Relaxed structures: RbGaH4

Biaxial strain was applied to RbGaH4 in the (111) plane. Positive strain is tensile. Indices refer to the conventional cell of the ordered crystal (F-43m). The atoms and the rest of the lattice relaxed, so that the only stress is the imposed one.

RbGaH4 (F-43m), relaxed in PBEsol (our DFT code):
{"group": "F-43m", "cell": {"a": 7.414}, "sites": [["Ga", "4b", 0, 0, 0.5], ["H", "16e", 0.124, 0.124, 0.624], ["Rb", "4a", 0, 0, 0]]}

RbGaH4 (F-43m), relaxed in r2SCAN+D3(BJ)-ATM (our DFT code):
{"group": "F-43m", "cell": {"a": 7.475}, "sites": [["Ga", "4b", 0, 0, 0.5], ["H", "16e", 0.122, 0.122, 0.622], ["Rb", "4a", 0, 0, 0]]}

RbGaH4 (F-43m), relaxed in LDA (CP2K):
{"group": "F-43m", "cell": {"a": 7.191}, "sites": [["Ga", "4b", 0, 0, 0.5], ["H", "16e", 0.1269, 0.1269, 0.6269], ["Rb", "4a", 0, 0, 0]]}

RbGaH4 (F-43m), -0.5% biaxial strain in the (111) plane, relaxed in r2SCAN (our DFT code):
{"group": "R3m", "cell": {"a": 5.311, "c": 13.125}, "sites": [["Ga", "3a", 0, 0, 0.4999], ["H", "3a", 0, 0, 0.6205], ["H", "9b", 0.0092, 0.5046, 0.1265], ["Rb", "3a", 0, 0, 0]]}

RbGaH4 (F-43m), -0.5% biaxial strain in the (111) plane, relaxed in PBEsol (our DFT code):
{"group": "R3m", "cell": {"a": 5.217, "c": 12.893}, "sites": [["Ga", "3a", 0, 0, 0.4999], ["H", "3a", 0, 0, 0.6235], ["H", "9b", 0.0009, 0.5004, 0.1255], ["Rb", "3a", 0, 0, 0]]}

RbGaH4 (F-43m), -0.5% biaxial strain in the (111) plane, relaxed in LDA (CP2K):
{"group": "R3m", "cell": {"a": 5.059, "c": 12.508}, "sites": [["Ga", "3a", 0, 0, 0.4999], ["H", "3a", 0, 0, 0.6263], ["H", "9b", 0.17, 0.34, 0.4579], ["Rb", "3a", 0, 0, 0.9999]]}

RbGaH4 (F-43m), +0.5% biaxial strain in the (111) plane, relaxed in r2SCAN (our DFT code):
{"group": "R3m", "cell": {"a": 5.365, "c": 13.026}, "sites": [["Ga", "3a", 0, 0, 0.5001], ["H", "3a", 0, 0, 0.6214], ["H", "9b", 0.0123, 0.5062, 0.1262], ["Rb", "3a", 0, 0, 0.9999]]}

RbGaH4 (F-43m), +0.5% biaxial strain in the (111) plane, relaxed in PBEsol (our DFT code):
{"group": "R3m", "cell": {"a": 5.269, "c": 12.791}, "sites": [["Ga", "3a", 0, 0, 0.5001], ["H", "3a", 0, 0, 0.6246], ["H", "9b", 0.0042, 0.5021, 0.1251], ["Rb", "3a", 0, 0, 0]]}

RbGaH4 (F-43m), +0.5% biaxial strain in the (111) plane, relaxed in LDA (CP2K):
{"group": "R3m", "cell": {"a": 5.11, "c": 12.395}, "sites": [["Ga", "3a", 0, 0, 0.4999], ["H", "3a", 0, 0, 0.3725], ["H", "9b", 0.0033, 0.5017, 0.8759], ["Rb", "3a", 0, 0, 0]]}

RbGaH4 (F-43m), +1% biaxial strain in the (111) plane, relaxed in r2SCAN (our DFT code):
{"group": "R3m", "cell": {"a": 5.391, "c": 12.977}, "sites": [["Ga", "3a", 0, 0, 0.4999], ["H", "3a", 0, 0, 0.3781], ["H", "9b", 0.1736, 0.3472, 0.2073], ["Rb", "3a", 0, 0, 0.0001]]}

RbGaH4 (F-43m), +1% biaxial strain in the (111) plane, relaxed in PBEsol (our DFT code):
{"group": "R3m", "cell": {"a": 5.295, "c": 12.741}, "sites": [["Ga", "3a", 0, 0, 0.5001], ["H", "3a", 0, 0, 0.6251], ["H", "9b", 0.0058, 0.5029, 0.1249], ["Rb", "3a", 0, 0, 0]]}

RbGaH4 (F-43m), +1% biaxial strain in the (111) plane, relaxed in r2SCAN+D3(BJ)-ATM (our DFT code):
{"group": "R3m", "cell": {"a": 5.339, "c": 12.845}, "sites": [["Ga", "3a", 0, 0, 0.5001], ["H", "3a", 0, 0, 0.623], ["H", "9b", 0.011, 0.5055, 0.1256], ["Rb", "3a", 0, 0, 0]]}

RbGaH4 (F-43m), +1% biaxial strain in the (111) plane, relaxed in LDA (CP2K):
{"group": "R3m", "cell": {"a": 5.136, "c": 12.344}, "sites": [["Ga", "3a", 0, 0, 0.5001], ["H", "3a", 0, 0, 0.6281], ["H", "9b", 0.1675, 0.335, 0.4572], ["Rb", "3a", 0, 0, 0.0001]]}

RbGaH4 (F-43m), +1% biaxial strain in the (111) plane, other dimensions held, relaxed in r2SCAN (our DFT code):
{"group": "R3m", "cell": {"a": 5.391, "c": 13.075}, "sites": [["Ga", "3a", 0, 0, 0.4999], ["H", "3a", 0, 0, 0.379], ["H", "9b", 0.1736, 0.3471, 0.207], ["Rb", "3a", 0, 0, 0.0002]]}

RbGaH4 (F-43m), +1% biaxial strain in the (111) plane, other dimensions held, relaxed in PBEsol (our DFT code):
{"group": "R3m", "cell": {"a": 5.295, "c": 12.842}, "sites": [["Ga", "3a", 0, 0, 0.5001], ["H", "3a", 0, 0, 0.6241], ["H", "9b", 0.0057, 0.5029, 0.1253], ["Rb", "3a", 0, 0, 0]]}

RbGaH4 (F-43m), +1% biaxial strain in the (111) plane, other dimensions held, relaxed in LDA (CP2K):
{"group": "R3m", "cell": {"a": 5.136, "c": 12.455}, "sites": [["Ga", "3a", 0, 0, 0.5001], ["H", "3a", 0, 0, 0.6269], ["H", "9b", 0.1676, 0.3351, 0.4576], ["Rb", "3a", 0, 0, 0.0001]]}
